Relaxed structures: LiGaSSe

One point defect at a time was put into LiGaSSe: Li vacancy; S vacancy; Ga interstitial. The perfect cell has 36 atoms. Its lattice was held, and the atoms relaxed.

LiGaSSe (P3m1), relaxed in PBE (GPAW):
{"group": "P3m1", "cell": {"a": 3.667, "c": 6.274}, "sites": [["Ga", "1b", "1/3", "2/3", 0.9912], ["Li", "1b", "1/3", "2/3", 0.515], ["S", "1c", "2/3", "1/3", 0.7671], ["Se", "1a", 0, 0, 0.2266]]}

A neutral Li vacancy in LiGaSSe (P3m1), 36-atom cell, relaxed in PBE (GPAW):
{"group": "R3m", "cell": {"a": 11.0, "c": 18.822}, "sites": [["Ga", "3a", 0, 0, 0.2233], ["Ga", "3a", 0, 0, 0.56], ["Ga", "3a", 0, 0, 0.9034], ["Ga", "18c", 0.0013, 0.3343, 0.2257], ["Li", "3a", 0, 0, 0.3815], ["Li", "3a", 0, 0, 0.7188], ["Li", "18c", 0.0045, 0.337, 0.7173], ["S", "9b", 0.2198, 0.4396, 0.632], ["S", "9b", 0.2202, 0.1101, 0.6336], ["S", "9b", 0.2219, 0.4438, 0.966], ["Se", "9b", 0.1099, 0.2197, 0.8132], ["Se", "9b", 0.1101, 0.2201, 0.4771], ["Se", "9b", 0.1103, 0.5552, 0.8131]]}

A neutral S vacancy in LiGaSSe (P3m1), 36-atom cell, relaxed in PBE (GPAW):
{"group": "R3m", "cell": {"a": 11.0, "c": 18.822}, "sites": [["Ga", "9b", 0.0808, 0.5404, 0.4397], ["Ga", "9b", 0.1104, 0.5552, 0.117], ["Ga", "9b", 0.1105, 0.221, 0.113], ["Li", "9b", 0.0729, 0.5365, 0.6097], ["Li", "9b", 0.1083, 0.2165, 0.2731], ["Li", "9b", 0.1092, 0.2183, 0.6061], ["S", "3a", 0, 0, 0.1874], ["S", "3a", 0, 0, 0.5266], ["S", "18c", 0.0049, 0.3352, 0.8573], ["Se", "9b", 0.2137, 0.1069, 0.0247], ["Se", "9b", 0.2172, 0.1086, 0.7081], ["Se", "9b", 0.2178, 0.1089, 0.3709]]}

A neutral Ga interstitial in LiGaSSe (P3m1), 36-atom cell, relaxed in PBE (GPAW):
37
Lattice="5.5002 -3.1756 6.274 0 -6.3511 -6.274 5.5002 3.1756 -6.274" pbc="T T T"
Li 3.736 -4.34 -9.5
Li 7.432 -4.335 -9.501
Ga 5.842 -1.252 -9.358
Se 5.597 -3.291 -7.71
Ga 3.742 -4.272 -6.209
Ga 7.414 -4.307 -6.21
Ga 5.563 -1.091 -6.195
S 1.943 -5.352 -4.798
S 5.561 -5.366 -4.796
S 9.219 -5.392 -4.775
S 3.747 -2.146 -4.821
S 7.386 -2.144 -4.761
S 5.568 1.008 -4.821
Li 9.265 -3.229 -3.954
Li 5.574 -7.449 -3.233
Li 3.806 -4.264 -3.227
Li 1.963 -1.061 -3.226
Li 5.567 -1.094 -3.203
Li 7.084 -4.467 -3.141
Li 9.246 -0.721 -3.141
Se 9.227 -3.207 -1.471
Se 3.748 -6.395 -1.414
Se 7.41 -6.403 -1.433
Se 1.984 -3.197 -1.436
Se 5.573 -3.202 -1.446
Se 3.756 -0.048 -1.436
Se 7.396 -0.045 -1.446
Ga 5.591 -7.459 -0.012
Ga 7.431 -4.258 0.028
Ga 9.239 -1.126 0.028
Ga 3.773 -4.262 0.064
Ga 1.907 -1.1 0.065
Ga 5.575 -1.098 0.062
S 5.615 -5.283 1.499
S 7.404 -2.154 1.457
S 3.763 -2.128 1.478
Se 5.586 -3.211 4.841
